Relaxed structures: Zr2TiSn2Se10

One point defect at a time was put into Zr2TiSn2Se10: Se vacancy (next to 2 Ti and 1 Zr); Se vacancy (next to 1 Ti and 2 Zr); Ti-on-Zr antisite. The perfect cell has 30 atoms. Its lattice was held, and the atoms relaxed.

Zr2TiSn2Se10 (C2/m), relaxed in r2SCAN+D3(BJ) (our DFT code):
{"group": "C2/m", "cell": {"a": 23.341, "b": 3.756, "c": 8.919, "beta": 104.1}, "sites": [["Se", "4i", 0.021, 0.5, 0.2068], ["Se", "4i", 0.0792, 0, 0.5751], ["Se", "4i", 0.1113, 0, 0.0162], ["Se", "4i", 0.1825, 0.5, 0.3806], ["Se", "4i", 0.2134, 0.5, 0.8242], ["Sn", "4i", 0.1996, 0, 0.6041], ["Ti", "2a", 0, 0, 0], ["Zr", "4i", 0.0919, 0.5, 0.7948]]}

Zr2TiSn2Se10 (started in C2/m), relaxed in LDA (CP2K):
{"group": "P-1", "cell": {"a": 3.704, "b": 8.676, "c": 11.586, "alpha": 105.29, "beta": 99.2, "gamma": 90.0}, "sites": [["Se", "2i", 0.0767, 0.5732, 0.1531], ["Se", "2i", 0.1133, 0.0259, 0.2266], ["Se", "2i", 0.2854, 0.1654, 0.5707], ["Se", "2i", 0.3196, 0.6242, 0.6392], ["Se", "2i", 0.4768, 0.7878, 0.9533], ["Sn", "2i", 0.1994, 0.607, 0.3988], ["Ti", "1a", 0, 0, 0], ["Zr", "2i", 0.4081, 0.2012, 0.8176]]}

A neutral Se vacancy (next to 2 Ti and 1 Zr) in Zr2TiSn2Se10 (C2/m), 30-atom cell, relaxed in r2SCAN+D3(BJ) (our DFT code):
29
Lattice="0 7.5117 0 2.0926 0 -8.6701 -11.6701 -1.8779 0.1084" pbc="T T T"
Se -7.079 5.584 -8.45
Ti 2.022 0.26 -8.413
Se -7.079 1.926 -8.45
Ti 2.025 3.496 -8.411
Se -3.297 1.879 -7.173
Se -3.221 5.631 -7.161
Se -9.508 3.756 -6.959
Zr -0.482 5.635 -6.97
Zr -0.678 1.878 -6.912
Se -9.575 0 -6.501
Se -6.15 -0.008 -5.395
Se -6.147 3.763 -5.305
Sn -3.377 -0.021 -5.217
Sn -3.38 3.777 -5.199
Se -0.636 -0.009 -5.036
Se -0.641 3.765 -5.034
Sn -6.191 1.829 -3.46
Se -8.967 1.935 -3.509
Se -8.966 5.576 -3.507
Sn -6.188 5.682 -3.445
Se -3.498 1.866 -3.284
Se -3.488 5.646 -3.252
Se -0.085 1.878 -1.737
Zr -9.173 -0.002 -1.624
Zr -8.602 3.755 -1.617
Se -6.35 0.005 -1.519
Se -6.1 3.753 -1.419
Se -2.506 0.015 -0.212
Se -2.5 3.742 -0.212

A neutral Se vacancy (next to 2 Ti and 1 Zr) in Zr2TiSn2Se10 (C2/m), 30-atom cell, relaxed in rVV10 (our DFT code):
29
Lattice="0 7.6385 0 2.2234 0 -8.666 -11.8202 -1.9096 0.2481" pbc="T T T"
Ti 2.153 0.248 -8.404
Se -7.087 1.971 -8.307
Se -7.089 5.666 -8.308
Ti -9.662 1.661 -8.154
Se -3.23 1.902 -7.208
Se -3.157 5.734 -7.188
Zr -0.603 1.909 -6.875
Zr -0.402 5.73 -6.934
Se -9.534 3.819 -6.767
Se -9.586 0 -6.352
Se -6.189 -0.009 -5.359
Se -6.201 3.829 -5.278
Sn -3.354 -0.021 -5.164
Sn -3.371 3.84 -5.159
Se -0.505 -0.007 -5.002
Se -0.519 3.826 -5.003
Sn -6.226 1.862 -3.366
Se -9.124 1.96 -3.402
Se -9.119 5.68 -3.4
Sn -6.213 5.776 -3.347
Se -3.449 1.9 -3.182
Se -3.427 5.738 -3.151
Se -0.09 1.91 -1.732
Zr -9.263 -0.003 -1.517
Zr -8.734 3.82 -1.523
Se -6.435 0.005 -1.343
Se -6.202 3.819 -1.26
Se -2.529 0.007 -0.22
Se -2.523 3.813 -0.219

A neutral Se vacancy (next to 2 Ti and 1 Zr) in Zr2TiSn2Se10 (C2/m), 30-atom cell, relaxed in LDA (CP2K):
29
Lattice="0 7.4072 0 2.1464 0 -8.4061 -11.4348 -1.8518 0.2343" pbc="T T T"
Ti 2.069 0.244 -8.162
Ti 2.073 3.459 -8.161
Se -6.819 1.907 -8.016
Se -6.821 5.5 -8.016
Se -3.15 1.846 -6.988
Se -3.066 5.558 -6.971
Zr -0.363 5.557 -6.762
Zr -0.557 1.85 -6.691
Se -9.184 3.704 -6.584
Se -9.257 0 -6.148
Se -6 -0.005 -5.193
Se -6.004 3.709 -5.109
Sn -3.242 -0.018 -5.019
Sn -3.25 3.721 -5.017
Se -0.505 -0.013 -4.839
Se -0.516 3.715 -4.839
Sn -6.048 1.808 -3.256
Se -8.817 1.895 -3.317
Se -8.815 5.515 -3.316
Sn -6.043 5.6 -3.249
Se -3.356 1.845 -3.097
Se -3.351 5.561 -3.071
Se -0.118 1.852 -1.722
Zr -8.438 3.705 -1.463
Zr -8.995 0 -1.422
Se -6.206 0.002 -1.321
Se -5.957 3.704 -1.215
Se -2.48 0.018 -0.25
Se -2.472 3.685 -0.249

A neutral Se vacancy (next to 1 Ti and 2 Zr) in Zr2TiSn2Se10 (C2/m), 30-atom cell, relaxed in r2SCAN+D3(BJ) (our DFT code):
29
Lattice="0 7.5117 0 2.0926 0 -8.6701 -11.6701 -1.8779 0.1084" pbc="T T T"
Se -7.012 1.878 -8.41
Se -6.841 5.633 -8.416
Se -3.126 1.822 -7.17
Se -3.124 5.69 -7.174
Se -9.581 -0.096 -6.809
Se -9.583 3.853 -6.812
Zr -0.492 2.038 -6.677
Zr -0.492 5.474 -6.679
Se -6.138 0.001 -5.377
Se -6.205 3.75 -5.383
Sn -3.444 -0.001 -5.203
Sn -3.542 3.759 -5.249
Se -0.634 -0.001 -5.029
Se -0.585 3.757 -4.81
Se -8.999 1.876 -3.618
Se -8.986 5.635 -3.584
Sn -6.213 1.872 -3.413
Sn -6.255 5.638 -3.427
Se -3.494 1.883 -3.283
Se -3.518 5.632 -3.282
Zr -9.075 0.045 -1.722
Se -0.082 1.813 -1.714
Zr -9.076 3.71 -1.724
Se -0.082 5.7 -1.713
Se -6.381 -0.004 -1.479
Se -6.379 3.759 -1.485
Se -2.586 3.755 -0.026
Ti -11.632 1.877 0.103
Ti -11.294 5.635 0.091

A neutral Se vacancy (next to 1 Ti and 2 Zr) in Zr2TiSn2Se10 (C2/m), 30-atom cell, relaxed in rVV10 (our DFT code):
29
Lattice="0 7.6385 0 2.2234 0 -8.666 -11.8202 -1.9096 0.2481" pbc="T T T"
Ti -9.555 1.91 -8.415
Se -7.004 1.91 -8.26
Se -6.833 5.73 -8.253
Se -3.07 1.828 -7.205
Se -3.074 5.808 -7.21
Se -9.617 -0.091 -6.664
Zr -0.431 2.068 -6.681
Se -9.625 3.914 -6.669
Zr -0.437 5.57 -6.684
Se -6.192 0.012 -5.31
Se -6.289 3.8 -5.3
Sn -3.424 -0.002 -5.152
Sn -3.535 3.821 -5.205
Se -0.504 -0.002 -5.026
Se -0.496 3.821 -4.802
Se -9.131 1.911 -3.501
Se -9.107 5.73 -3.468
Sn -6.206 1.903 -3.274
Sn -6.272 5.733 -3.316
Se -3.441 1.894 -3.156
Se -3.478 5.745 -3.16
Se -0.073 1.84 -1.746
Se -0.069 5.799 -1.748
Zr -9.174 0.051 -1.619
Zr -9.17 3.772 -1.616
Se -6.459 -0.013 -1.299
Se -6.448 3.832 -1.294
Se -2.62 3.816 -0.068
Ti -11.438 5.731 0.22

A neutral Se vacancy (next to 1 Ti and 2 Zr) in Zr2TiSn2Se10 (C2/m), 30-atom cell, relaxed in LDA (CP2K):
29
Lattice="0 7.4072 0 2.1464 0 -8.4061 -11.4348 -1.8518 0.2343" pbc="T T T"
Ti -9.247 1.851 -8.16
Se -6.751 1.852 -7.976
Se -6.605 5.555 -7.985
Se -3.011 1.793 -6.985
Se -3.012 5.612 -6.988
Zr -0.395 2.006 -6.511
Zr -0.397 5.402 -6.513
Se -9.262 -0.082 -6.424
Se -9.264 3.788 -6.426
Se -5.994 0.004 -5.16
Se -6.056 3.695 -5.169
Sn -3.39 3.705 -5.064
Sn -3.306 0 -5.01
Se -0.517 0 -4.854
Se -0.472 3.706 -4.648
Se -8.834 1.851 -3.418
Se -8.814 5.555 -3.387
Sn -6.053 1.85 -3.202
Sn -6.093 5.556 -3.227
Se -3.347 1.862 -3.096
Se -3.368 5.549 -3.098
Se -0.096 1.789 -1.701
Se -0.097 5.619 -1.701
Zr -8.888 0.044 -1.539
Zr -8.891 3.658 -1.538
Se -6.219 -0.01 -1.275
Se -6.217 3.714 -1.274
Se -2.554 3.703 -0.097
Ti -11.094 5.557 0.223

A neutral Ti-on-Zr antisite in Zr2TiSn2Se10 (C2/m), 30-atom cell, relaxed in r2SCAN+D3(BJ) (our DFT code):
30
Lattice="0 7.5117 0 2.0926 0 -8.6701 -11.6701 -1.8779 0.1084" pbc="T T T"
Se -6.982 1.805 -8.51
Ti -9.543 1.876 -8.534
Se -7 5.703 -8.499
Se -3.251 1.886 -7.093
Se -3.248 5.625 -7.103
Zr -0.458 1.872 -6.885
Zr -0.481 5.637 -6.868
Se -9.504 0.007 -6.775
Se -9.487 3.754 -6.779
Se -6.122 0.005 -5.318
Se -6.141 3.752 -5.282
Sn -3.404 0.002 -5.202
Sn -3.409 3.754 -5.184
Se -0.634 -0.001 -4.975
Se -0.655 3.753 -4.976
Se -8.969 1.799 -3.519
Se -8.954 5.713 -3.519
Sn -6.209 1.862 -3.356
Sn -6.217 5.649 -3.367
Se -3.481 1.868 -3.253
Se -3.486 5.644 -3.263
Se 0.033 1.877 -1.81
Se -0.042 5.64 -1.782
Ti -9.163 0.019 -1.667
Zr -9.069 3.759 -1.706
Se -6.441 -0.004 -1.472
Se -6.325 3.759 -1.454
Se -2.546 -0.002 -0.119
Se -2.522 3.753 -0.129
Ti -11.622 5.618 0.08

A neutral Ti-on-Zr antisite in Zr2TiSn2Se10 (C2/m), 30-atom cell, relaxed in rVV10 (our DFT code):
30
Lattice="0 7.6385 0 2.2234 0 -8.666 -11.8202 -1.9096 0.2481" pbc="T T T"
Se -6.939 1.829 -8.354
Ti -9.599 1.878 -8.335
Se -7.003 5.782 -8.304
Se -3.191 1.93 -7.121
Se -3.192 5.703 -7.129
Zr -0.36 1.882 -6.872
Zr -0.371 5.755 -6.856
Se -9.522 0.032 -6.594
Se -9.507 3.8 -6.609
Se -6.182 0.024 -5.272
Sn -3.4 0.001 -5.192
Se -6.191 3.799 -5.225
Sn -3.388 3.815 -5.138
Se -0.494 -0.006 -4.951
Se -0.585 3.812 -4.958
Se -9.126 1.834 -3.396
Se -9.048 5.803 -3.399
Sn -6.265 5.745 -3.275
Sn -6.216 1.89 -3.223
Se -3.431 1.885 -3.16
Se -3.458 5.754 -3.178
Se 0.024 1.898 -1.826
Se -0.04 5.765 -1.816
Zr -9.185 3.834 -1.564
Ti -9.292 0.1 -1.549
Se -6.528 -0.019 -1.307
Se -6.394 3.834 -1.286
Se -2.537 3.807 -0.17
Se -2.617 -0.01 -0.127
Ti -11.736 5.685 0.168

A neutral Ti-on-Zr antisite in Zr2TiSn2Se10 (C2/m), 30-atom cell, relaxed in LDA (CP2K):
30
Lattice="0 7.4072 0 2.1464 0 -8.4061 -11.4348 -1.8518 0.2343" pbc="T T T"
Ti -9.275 1.837 -8.127
Se -6.705 1.773 -8.077
Se -6.753 5.618 -8.038
Se -3.103 1.868 -6.912
Se -3.102 5.532 -6.923
Zr -0.344 1.839 -6.688
Zr -0.365 5.574 -6.664
Se -9.191 0.029 -6.394
Se -9.175 3.691 -6.405
Se -5.977 0.012 -5.126
Se -5.993 3.693 -5.08
Sn -3.264 0.001 -5.027
Sn -3.27 3.697 -4.988
Se -0.481 -0.003 -4.784
Se -0.548 3.694 -4.789
Se -8.829 1.77 -3.312
Se -8.774 5.632 -3.314
Sn -6.071 5.57 -3.179
Sn -6.057 1.834 -3.149
Se -3.336 1.832 -3.065
Se -3.346 5.573 -3.08
Se 0.003 1.843 -1.793
Se -0.062 5.584 -1.772
Ti -8.991 0.062 -1.47
Zr -8.885 3.716 -1.508
Se -6.307 -0.015 -1.272
Se -6.172 3.715 -1.247
Se -2.536 -0.011 -0.157
Se -2.478 3.695 -0.193
Ti -11.373 5.529 0.187
